Crystal record: Cd2AlNO2 (Cmc21)

This crystal was modelled from Zn2AlNO2 (Cmc21) by replacing Zn by Cd.

Method
The geometry is from r2SCAN (our DFT code, 500 eV cutoff) under symmetry constraints. Values from the hybrid HSE06 (VASP), PBEsol (our DFT code) and the machine-learned potential SevenNet-l3i5 follow a separate relaxation.

Computing times, on virtual CPUs of a shared AMD EPYC server
Method | k-points | One run
r2SCAN (our DFT code) | 5×5×5 | 65 s on 1 CPU
PBEsol (our DFT code) | 5×5×5 | 38 s on 1 CPU
r2SCAN+D3(BJ) (our DFT code) | 5×5×5 | 35 s on 1 CPU
MS1 (VASP) | 5×5×5 | not given
PBE0 (VASP) | 3×3×3 | not given
HSE06 (VASP) | 3×3×3 | not given
SevenNet-l3i5 | n/a | under 1 s on 1 CPU
One run is the wall time to compute the 12-atom cell from scratch, at fixed geometry with those k-points, plus any analysis of its bands, orbitals and charges, which differs between methods. Semilocal runs correct the energies, forces and stresses of PBE0 (VASP) and HSE06 (VASP) for a coarse k-mesh, and a single run's time leaves them out.

The HSE06 k-mesh is coarse, which can put its gap about 0.05 eV off.

Properties
Property | r2SCAN | HSE06 | PBEsol | SevenNet-l3i5
Band gap (eV) | 1.17 | 1.97 | 0.86 | n/a
Formation energy (eV/atom) | −1.411 | −1.286 | −1.247 | −1.228
Volume per atom (Å³) | 13.83 | 13.92 | 13.74 | 14.36
Bulk modulus (GPa) | n/a | n/a | 131 | 119
Harmonic-mean electron mass (m_e) | 0.254 | 0.268 | 0.236 | n/a
Shear modulus (GPa) | n/a | n/a | 39 | 40
Debye temperature from elasticity (K) | n/a | n/a | 357 | 362
Highest TO phonon at Γ (cm⁻¹) | 793 | n/a | 771 | 741

In r2SCAN the gap is nearly direct; the valence edge is mainly N p and O p. PBE0 typically makes a semiconductor's gap 0.5 eV too wide. The hybrid PBE0 in the program VASP disagrees on the band gap, giving 2.65 eV.

Stability
At 0 K, r2SCAN finds no imaginary vibration at the zone centre.

Structure
Orthorhombic, Cmc21 (No. 36), with a = 10.161 Å, b = 5.966 Å, c = 5.477 Å
N 4a (0, 0.384, 0.337)
O 8b (0.3567, 0.316, 0.412)
Al 4a (0, 0.345, 0.002)
Cd 8b (0.1565, 0.182, 0.497)

Al has 2 N at 1.85 and 2 O at 1.81 Å; Cd has 1 N at 2.18 and 3 O at 2.23 to 2.28 Å.